Relaxed structures: MoN

In MoN, every N atom was replaced by C, P or As. Each began in the structure of MoN, and the atoms and the lattice relaxed within its symmetry.

MoN (P63mc), relaxed in PBEsol (our DFT code):
{"group": "P6_3mc", "cell": {"a": 5.684, "c": 5.62}, "sites": [["Mo", "2a", 0, 0, 0.4949], ["Mo", "6c", 0.0214, 0.5107, 0.002], ["N", "2b", "1/3", "2/3", 0.7315], ["N", "6c", 0.1666, 0.3331, 0.2567]]}

MoN (P63mc), relaxed in BEEF-vdW (VASP):
{"group": "P6_3mc", "cell": {"a": 5.764, "c": 5.68}, "sites": [["Mo", "2a", 0, 0, 0.4944], ["Mo", "6c", 0.0252, 0.5126, 0.0022], ["N", "2b", "1/3", "2/3", 0.7295], ["N", "6c", 0.1666, 0.3332, 0.2573]]}

MoN (P63mc), relaxed in HSE06 (our DFT code):
{"group": "P6_3mc", "cell": {"a": 5.693, "c": 5.601}, "sites": [["Mo", "2a", 0, 0, 0.4965], ["Mo", "6c", 0.0293, 0.5146, 0.002], ["N", "2b", "1/3", "2/3", 0.7278], ["N", "6c", 0.1665, 0.3329, 0.2574]]}

MoN (P63mc), relaxed in HSE12s+SOC (our DFT code):
{"group": "P6_3mc", "cell": {"a": 5.678, "c": 5.583}, "sites": [["Mo", "2a", 0, 0, 0.4973], ["Mo", "6c", 0.0299, 0.515, 0.0019], ["N", "2b", "1/3", "2/3", 0.7274], ["N", "6c", 0.1665, 0.3331, 0.2574]]}

MoC (P63/mmc), relaxed in PBEsol (our DFT code):
{"group": "P6_3/mmc", "cell": {"a": 2.887, "c": 5.681}, "sites": [["C", "2c", "1/3", "2/3", 0.25], ["Mo", "2a", 0, 0, 0]]}

MoC (P63/mmc), relaxed in BEEF-vdW (VASP):
{"group": "P6_3/mmc", "cell": {"a": 2.918, "c": 5.725}, "sites": [["C", "2c", "1/3", "2/3", 0.25], ["Mo", "2a", 0, 0, 0]]}

MoC (P63/mmc), relaxed in HSE06 (our DFT code):
{"group": "P6_3/mmc", "cell": {"a": 2.886, "c": 5.67}, "sites": [["C", "2d", "1/3", "2/3", 0.75], ["Mo", "2a", 0, 0, 0]]}

MoC (P63/mmc), relaxed in HSE12s+SOC (our DFT code):
{"group": "P6_3/mmc", "cell": {"a": 2.881, "c": 5.652}, "sites": [["C", "2c", "1/3", "2/3", 0.25], ["Mo", "2a", 0, 0, 0]]}

MoP (P63/mmc), relaxed in PBEsol (our DFT code):
{"group": "P6_3/mmc", "cell": {"a": 3.192, "c": 6.406}, "sites": [["Mo", "2a", 0, 0, 0], ["P", "2c", "1/3", "2/3", 0.25]]}

MoP (P63/mmc), relaxed in BEEF-vdW (VASP):
{"group": "P6_3/mmc", "cell": {"a": 3.228, "c": 6.452}, "sites": [["Mo", "2a", 0, 0, 0], ["P", "2c", "1/3", "2/3", 0.25]]}

MoP (P63/mmc), relaxed in HSE06 (our DFT code):
{"group": "P6_3/mmc", "cell": {"a": 3.191, "c": 6.399}, "sites": [["Mo", "2a", 0, 0, 0], ["P", "2c", "1/3", "2/3", 0.25]]}

MoP (P63/mmc), relaxed in HSE12s+SOC (our DFT code):
{"group": "P6_3/mmc", "cell": {"a": 3.184, "c": 6.387}, "sites": [["Mo", "2a", 0, 0, 0], ["P", "2c", "1/3", "2/3", 0.25]]}

MoAs (P63/mmc), unstable to distortion according to a learned potential, relaxed in PBEsol (our DFT code):
{"group": "P6_3/mmc", "cell": {"a": 3.296, "c": 6.711}, "sites": [["As", "2c", "1/3", "2/3", 0.25], ["Mo", "2a", 0, 0, 0]]}

MoAs (P63/mmc), unstable to distortion according to a learned potential, relaxed in BEEF-vdW (VASP):
{"group": "P6_3/mmc", "cell": {"a": 3.345, "c": 6.791}, "sites": [["As", "2c", "1/3", "2/3", 0.25], ["Mo", "2a", 0, 0, 0]]}

MoAs (P63/mmc), unstable to distortion according to a learned potential, relaxed in HSE06 (our DFT code):
{"group": "P6_3/mmc", "cell": {"a": 3.301, "c": 6.689}, "sites": [["As", "2d", "1/3", "2/3", 0.75], ["Mo", "2a", 0, 0, 0]]}

MoAs (P63/mmc), unstable to distortion according to a learned potential, relaxed in HSE12s+SOC (our DFT code):
{"group": "P6_3/mmc", "cell": {"a": 3.296, "c": 6.672}, "sites": [["As", "2c", "1/3", "2/3", 0.25], ["Mo", "2a", 0, 0, 0]]}

MoC (P63/mmc), held on the lattice of MoN, relaxed in PBEsol (our DFT code):
{"group": "P6_3/mmc", "cell": {"a": 2.842, "c": 5.62}, "sites": [["C", "2c", "1/3", "2/3", 0.25], ["Mo", "2a", 0, 0, 0]]}

MoC (P63/mmc), held on the lattice of MoN, relaxed in BEEF-vdW (VASP):
{"group": "P6_3/mmc", "cell": {"a": 2.882, "c": 5.679}, "sites": [["C", "2c", "1/3", "2/3", 0.25], ["Mo", "2a", 0, 0, 0]]}

MoC (P63/mmc), held on the lattice of MoN, relaxed in HSE06 (our DFT code):
{"group": "P6_3/mmc", "cell": {"a": 2.847, "c": 5.601}, "sites": [["C", "2c", "1/3", "2/3", 0.25], ["Mo", "2a", 0, 0, 0]]}

MoC (P63/mmc), held on the lattice of MoN, relaxed in HSE12s+SOC (our DFT code):
{"group": "P6_3/mmc", "cell": {"a": 2.839, "c": 5.584}, "sites": [["C", "2c", "1/3", "2/3", 0.25], ["Mo", "2a", 0, 0, 0]]}
